Crystal record: Ta3Ni4B7 (Cmcm)

The starting structure is that of Nb3Co4B7 (Cmcm), with Co replaced by Ni, and Nb replaced by Ta.

VASP relaxed the atoms and the lattice in PBE, with PBE PAW potentials (B, Ni_pv, Ta_pv), a 520 eV cutoff, Gaussian smearing of 0.1 eV and 8×3×8 k-points along the computed cell's own vectors. The spins are collinear and spin–orbit coupling is left out, so no moment has an orbital part. An atom's moment is the part within a sphere round it, so the atoms' moments needn't add up to the cell's.

Computing times, on virtual CPUs of a shared server
Method | k-points | Work | Runs | Total CPU time
PBE (VASP) | 8×3×8 | 1 cell of 28 atoms, relaxed | 4 | 6.3 h
A total includes any relaxation, mostly from another method's geometry, and further runs for band edges, spin states, other properties or references, whose cells and meshes can differ.

The PBE formation energy is against the pure elements, each relaxed by the same method, and has no fitted corrections. In a test on known compounds, such values lay typically 0.05 eV per atom from measured enthalpies, and over 0.18 in one case of ten. It doesn't show whether the crystal is stable against other compounds.

Property | Method and value
Net spin moment of the 28-atom cell | PBE gives 0.00 μB
Formation energy | PBE gives −0.565 eV/atom
Volume | PBE gives 9.38 Å³ per atom

In PBE the state given has no atom with a moment of 0.1 μB or more, and no gap or one of under 0.1 eV. Its spins started with sizes of 1.5 μB on Ni. The crystal was first relaxed from a start with parallel spins, and two other patterns of signs were then tried at that geometry. Both ended with much the same moments as the first. An order that wasn't tried may lie lower. The relaxation kept the symmetry of the atoms and their starting spins. Any distortions of under 0.02 Å were then averaged out.

The crystal is orthorhombic, Cmcm (No. 63), with a = 3.241 Å, b = 18.262 Å, c = 8.872 Å. These and the sites are of the conventional cell, and the computed one has 28 atoms.

Element | Site | Position | Spin moment in PBE (μB)
B | 4c | 0, 0.0446, 1/4 | 0.00
B | 8f | 0, 0.1107, 0.6456 | 0.00
B | 8f | 0, 0.7127, 0.1494 | 0.00
B | 8f | 0, 0.0157, 0.5910 | 0.00
Ni | 4c | 0, 0.4591, 1/4 | 0.00
Ni | 4c | 0, 0.1540, 1/4 | 0.00
Ni | 8f | 0, 0.1992, 0.5032 | 0.00
Ta | 4c | 0, 0.3024, 1/4 | 0.00
Ta | 8f | 0, 0.5808, 0.0539 | 0.00